Relaxed structures: Ge3SnS2Te2

Hydrostatic pressure was applied to Ge3SnS2Te2. The atoms and the lattice relaxed at each pressure.

Ge3SnS2Te2 (P4/mmm), unstable to distortion according to a learned potential, relaxed in r2SCAN (VASP):
{"group": "P4/mmm", "cell": {"a": 4.147, "c": 11.608}, "sites": [["Ge", "1b", 0, 0, 0.5], ["Ge", "2h", 0.5, 0.5, 0.2544], ["S", "2g", 0, 0, 0.2573], ["Sn", "1a", 0, 0, 0], ["Te", "1c", 0.5, 0.5, 0], ["Te", "1d", 0.5, 0.5, 0.5]]}

Ge3SnS2Te2 (P4/mmm), unstable to distortion according to a learned potential, relaxed in PBEsol (VASP):
{"group": "P4/mmm", "cell": {"a": 4.104, "c": 11.492}, "sites": [["Ge", "1b", 0, 0, 0.5], ["Ge", "2h", 0.5, 0.5, 0.254], ["S", "2g", 0, 0, 0.2576], ["Sn", "1a", 0, 0, 0], ["Te", "1c", 0.5, 0.5, 0], ["Te", "1d", 0.5, 0.5, 0.5]]}

Ge3SnS2Te2 (P4/mmm), unstable to distortion according to a learned potential, relaxed in LDA (CP2K):
{"group": "P4/mmm", "cell": {"a": 4.074, "c": 11.412}, "sites": [["Ge", "1b", 0, 0, 0.5], ["Ge", "2h", 0.5, 0.5, 0.2538], ["S", "2g", 0, 0, 0.2573], ["Sn", "1a", 0, 0, 0], ["Te", "1c", 0.5, 0.5, 0], ["Te", "1d", 0.5, 0.5, 0.5]]}

Ge3SnS2Te2 (P4/mmm), at 0.5 GPa, relaxed in r2SCAN (VASP):
{"group": "P4/mmm", "cell": {"a": 4.136, "c": 11.575}, "sites": [["Ge", "1b", 0, 0, 0.5], ["Ge", "2h", 0.5, 0.5, 0.2544], ["S", "2g", 0, 0, 0.2574], ["Sn", "1a", 0, 0, 0], ["Te", "1c", 0.5, 0.5, 0], ["Te", "1d", 0.5, 0.5, 0.5]]}

Ge3SnS2Te2 (P4/mmm), at 0.5 GPa, relaxed in PBEsol (VASP):
{"group": "P4/mmm", "cell": {"a": 4.093, "c": 11.461}, "sites": [["Ge", "1b", 0, 0, 0.5], ["Ge", "2h", 0.5, 0.5, 0.2539], ["S", "2g", 0, 0, 0.2576], ["Sn", "1a", 0, 0, 0], ["Te", "1c", 0.5, 0.5, 0], ["Te", "1d", 0.5, 0.5, 0.5]]}

Ge3SnS2Te2 (P4/mmm), at 0.5 GPa, relaxed in LDA (CP2K):
{"group": "P4/mmm", "cell": {"a": 4.063, "c": 11.383}, "sites": [["Ge", "1b", 0, 0, 0.5], ["Ge", "2h", 0.5, 0.5, 0.2538], ["S", "2g", 0, 0, 0.2572], ["Sn", "1a", 0, 0, 0], ["Te", "1c", 0.5, 0.5, 0], ["Te", "1d", 0.5, 0.5, 0.5]]}

Ge3SnS2Te2 (P4/mmm), at 1 GPa, relaxed in r2SCAN (VASP):
{"group": "P4/mmm", "cell": {"a": 4.125, "c": 11.543}, "sites": [["Ge", "1b", 0, 0, 0.5], ["Ge", "2h", 0.5, 0.5, 0.2544], ["S", "2g", 0, 0, 0.2573], ["Sn", "1a", 0, 0, 0], ["Te", "1c", 0.5, 0.5, 0], ["Te", "1d", 0.5, 0.5, 0.5]]}

Ge3SnS2Te2 (P4/mmm), at 1 GPa, relaxed in PBEsol (VASP):
{"group": "P4/mmm", "cell": {"a": 4.082, "c": 11.429}, "sites": [["Ge", "1b", 0, 0, 0.5], ["Ge", "2h", 0.5, 0.5, 0.2538], ["S", "2g", 0, 0, 0.2575], ["Sn", "1a", 0, 0, 0], ["Te", "1c", 0.5, 0.5, 0], ["Te", "1d", 0.5, 0.5, 0.5]]}

Ge3SnS2Te2 (P4/mmm), at 1 GPa, relaxed in LDA (CP2K):
{"group": "P4/mmm", "cell": {"a": 4.053, "c": 11.353}, "sites": [["Ge", "1b", 0, 0, 0.5], ["Ge", "2h", 0.5, 0.5, 0.2536], ["S", "2g", 0, 0, 0.2571], ["Sn", "1a", 0, 0, 0], ["Te", "1c", 0.5, 0.5, 0], ["Te", "1d", 0.5, 0.5, 0.5]]}

Ge3SnS2Te2 (P4/mmm), at 1.5 GPa, relaxed in r2SCAN (VASP):
{"group": "P4/mmm", "cell": {"a": 4.114, "c": 11.512}, "sites": [["Ge", "1b", 0, 0, 0.5], ["Ge", "2h", 0.5, 0.5, 0.2543], ["S", "2g", 0, 0, 0.2573], ["Sn", "1a", 0, 0, 0], ["Te", "1c", 0.5, 0.5, 0], ["Te", "1d", 0.5, 0.5, 0.5]]}

Ge3SnS2Te2 (P4/mmm), at 1.5 GPa, relaxed in PBEsol (VASP):
{"group": "P4/mmm", "cell": {"a": 4.072, "c": 11.4}, "sites": [["Ge", "1b", 0, 0, 0.5], ["Ge", "2h", 0.5, 0.5, 0.2538], ["S", "2g", 0, 0, 0.2575], ["Sn", "1a", 0, 0, 0], ["Te", "1c", 0.5, 0.5, 0], ["Te", "1d", 0.5, 0.5, 0.5]]}

Ge3SnS2Te2 (P4/mmm), at 1.5 GPa, relaxed in LDA (CP2K):
{"group": "P4/mmm", "cell": {"a": 4.043, "c": 11.325}, "sites": [["Ge", "1b", 0, 0, 0.5], ["Ge", "2h", 0.5, 0.5, 0.2536], ["S", "2g", 0, 0, 0.2571], ["Sn", "1a", 0, 0, 0], ["Te", "1c", 0.5, 0.5, 0], ["Te", "1d", 0.5, 0.5, 0.5]]}

Ge3SnS2Te2 (P4/mmm), at 2 GPa, relaxed in r2SCAN (VASP):
{"group": "P4/mmm", "cell": {"a": 4.103, "c": 11.482}, "sites": [["Ge", "1b", 0, 0, 0.5], ["Ge", "2h", 0.5, 0.5, 0.2542], ["S", "2g", 0, 0, 0.2572], ["Sn", "1a", 0, 0, 0], ["Te", "1c", 0.5, 0.5, 0], ["Te", "1d", 0.5, 0.5, 0.5]]}

Ge3SnS2Te2 (P4/mmm), at 2 GPa, relaxed in PBEsol (VASP):
{"group": "P4/mmm", "cell": {"a": 4.062, "c": 11.371}, "sites": [["Ge", "1b", 0, 0, 0.5], ["Ge", "2h", 0.5, 0.5, 0.2537], ["S", "2g", 0, 0, 0.2574], ["Sn", "1a", 0, 0, 0], ["Te", "1c", 0.5, 0.5, 0], ["Te", "1d", 0.5, 0.5, 0.5]]}

Ge3SnS2Te2 (P4/mmm), at 2 GPa, relaxed in LDA (CP2K):
{"group": "P4/mmm", "cell": {"a": 4.034, "c": 11.298}, "sites": [["Ge", "1b", 0, 0, 0.5], ["Ge", "2h", 0.5, 0.5, 0.2535], ["S", "2g", 0, 0, 0.257], ["Sn", "1a", 0, 0, 0], ["Te", "1c", 0.5, 0.5, 0], ["Te", "1d", 0.5, 0.5, 0.5]]}
